Relaxed structures: InGaSe2

A uniaxial stress strained a sheet of InGaSe2 along a shortest lattice vector. Positive strain is tensile. The atoms and the rest of the lattice relaxed, so that the only stress is the imposed one.

A sheet of InGaSe2, relaxed in PBEsol (VASP):
12
Lattice="3.8611 0 0 -1.9306 10.0629 0 0 0 18.2673" pbc="T T F"
Se 1.931 1.296 6.49
Se 1.931 7.718 6.521
Se 0 4.457 6.77
In 0 0.019 7.739
Ga 0 6.726 7.73
Ga 1.931 3.34 7.884
Ga 1.931 3.317 10.338
In 0 6.771 10.332
In 0 0.033 10.49
Se 0 4.387 11.456
Se 1.931 1.294 11.725
Se 1.931 7.812 11.777

A sheet of InGaSe2, relaxed in r2SCAN (GPAW):
12
Lattice="3.8933 0 0 -1.9467 10.1491 0 0 0 18.2673" pbc="T T F"
Se 1.947 1.302 6.503
Se 1.947 7.786 6.535
Se 0 4.496 6.78
In 0 0.02 7.733
Ga 0 6.779 7.726
Ga 1.947 3.37 7.878
Ga 1.947 3.347 10.345
In 0 6.824 10.336
In 0 0.038 10.497
Se 0 4.427 11.445
Se 1.947 1.301 11.715
Se 1.947 7.882 11.759

A sheet of InGaSe2, +0.8% uniaxial strain along a shortest lattice vector, relaxed in PBEsol (VASP):
12
Lattice="3.8921 0 0 -1.946 10.0411 0 0 0 18.2673" pbc="T T F"
Se 1.946 1.289 6.495
Se 1.946 7.697 6.528
Se 0 4.444 6.775
In 0 0.023 7.738
Ga 0 6.714 7.731
Ga 1.946 3.336 7.883
Ga 1.946 3.313 10.338
In 0 6.76 10.334
In 0 0.039 10.49
Se 0 4.373 11.45
Se 1.946 1.288 11.72
Se 1.946 7.792 11.771

A sheet of InGaSe2, +1.6% uniaxial strain along a shortest lattice vector, relaxed in PBEsol (VASP):
12
Lattice="3.923 0 0 -1.9615 10.019 0 0 0 18.2673" pbc="T T F"
Se 1.961 1.282 6.499
Se 1.961 7.676 6.534
Se 0 4.432 6.78
In 0 0.027 7.737
Ga 0 6.702 7.733
Ga 1.961 3.331 7.882
Ga 1.961 3.309 10.337
In 0 6.749 10.336
In 0 0.044 10.489
Se 0 4.359 11.445
Se 1.961 1.281 11.715
Se 1.961 7.772 11.765

A sheet of InGaSe2, +3.2% uniaxial strain along a shortest lattice vector, relaxed in PBEsol (VASP):
12
Lattice="3.9847 0 0 -1.9924 9.9751 0 0 0 18.2673" pbc="T T F"
Se 1.992 1.269 6.507
Se 1.992 7.635 6.548
Se 0 4.406 6.791
In 0 0.035 7.733
Ga 0 6.677 7.736
Ga 1.992 3.322 7.88
Ga 1.992 3.301 10.336
In 0 6.727 10.341
In 0 0.055 10.487
Se 0 4.331 11.434
Se 1.992 1.268 11.705
Se 1.992 7.732 11.752

A sheet of InGaSe2, +3.2% uniaxial strain along a shortest lattice vector, relaxed in r2SCAN (GPAW):
12
Lattice="4.0182 0 0 -2.0091 10.059 0 0 0 18.2673" pbc="T T F"
Se 2.009 1.276 6.52
Se 2.009 7.703 6.56
Se 0 4.444 6.802
In 0 0.036 7.728
Ga 0 6.729 7.732
Ga 2.009 3.351 7.876
Ga 2.009 3.328 10.344
In 0 6.779 10.343
In 0 0.06 10.494
Se 0 4.371 11.423
Se 2.009 1.274 11.696
Se 2.009 7.8 11.733

A sheet of InGaSe2, +3.2% uniaxial strain along a shortest lattice vector, other dimensions held, relaxed in PBEsol (VASP):
12
Lattice="3.9847 0 0 -1.9924 10.063 0 0 0 18.2673" pbc="T T F"
Se 1.992 1.285 6.516
Se 1.992 7.703 6.558
Se 0 4.449 6.795
In 0 0.031 7.73
Ga 0 6.729 7.74
Ga 1.992 3.353 7.879
Ga 1.992 3.33 10.336
In 0 6.778 10.345
In 0 0.053 10.485
Se 0 4.37 11.431
Se 1.992 1.283 11.692
Se 1.992 7.807 11.744
